VPtGa2 (P4/mmm)

VPtGa2 was modelled from VNiGa2 (P4/mmm) by replacing Ni by Pt.

How was it computed?
We optimised the atoms and lattice with plane-wave r2SCAN in our DFT code, keeping the symmetry. For comparison we relaxed it with the hybrid HSE06 (our DFT code).

Computing times, on virtual CPUs of a shared Intel Xeon server
Method | k-points | One run
r2SCAN (our DFT code) | 13×13×5 | 50 s on 1 CPU
r2SCAN (our DFT code, second run) | 13×13×5 | 22 s on 1 CPU
r2SCAN-L (VASP) | 13×13×5 | not given
HSE06 (our DFT code) | 11×11×4 | 75 s on 2 CPUs
One run is the wall time to compute the 4-atom cell from scratch, at fixed geometry with those k-points, plus any analysis of its bands, orbitals and charges, which differs between methods.

A machine-learned potential finds that this structure, once disturbed, distorts and gains at least 10 meV per atom. The plasma energy is the unscreened one, from the bands' slopes on the Fermi surface, which was sampled on a fine grid of its own, and not on the k-mesh. It is not the plasmon's energy, which is shifted by transitions between bands. Among metals that have been measured, Drude fits to optical data mostly come within 10% of such values for simple and noble metals. They are up to about 40% lower for transition metals and their compounds, and lower still for strongly correlated ones. The mean over directions is a root mean square. Spin-orbit coupling can matter with Pt: in tests on metals with 5d elements, it lowered the plasma energy by 5% typically and 17% at most. The product ρλ of resistivity and mean free path follows from the Fermi surface alone, which was sampled on a fine grid of its own, and not on the k-mesh. It assumes one mean free path λ for all electrons, and gives neither ρ nor λ by itself. The smaller it is, the less resistivity a thin film's or wire's surfaces add. As a guide to real films it is rough: among metals that have been measured, fits to resistivity against thickness match it for some, and are larger for most, at times tenfold. The mean over directions is a harmonic one. Spin-orbit coupling can matter with Pt: in tests on W and Pt, it raised ρλ by 10 to 25%. HSE06 tends to make a metal's bands too wide and its moments too large, so a GGA is often nearer to measurement.

What does the calculation predict?
Method | Formation energy (eV/atom) | Volume per atom (Å³) | Drude plasma energy (mean over directions), in eV | Resistivity times mean free path, ρλ (mean over directions), in 10⁻¹⁶ Ω m²
r2SCAN | −0.358 | 14.33 | 4.53 | 11.0
HSE06 | −0.455 | 14.31 | n/a | n/a

It has no band gap in r2SCAN. It has none in HSE06 either.

What is known of its stability?
At 0 K, PBEsol in our DFT code finds no imaginary vibration at the zone centre, though the machine-learned potential PET-OMat-S finds it unstable, with imaginary vibration in a supercell of 64 atoms (down to 42i cm⁻¹).

Where are the atoms?
data_VPtGa2
_symmetry_space_group_name_H-M 'P4/mmm'
_symmetry_Int_Tables_number 123
_cell_length_a 2.754
_cell_length_b 2.754
_cell_length_c 7.555
_cell_angle_alpha 90
_cell_angle_beta 90
_cell_angle_gamma 90
loop_
_atom_site_label
_atom_site_fract_x
_atom_site_fract_y
_atom_site_fract_z
V1 0 0 0
Pt1 0 0 0.5
Ga1 0.5 0.5 0.2498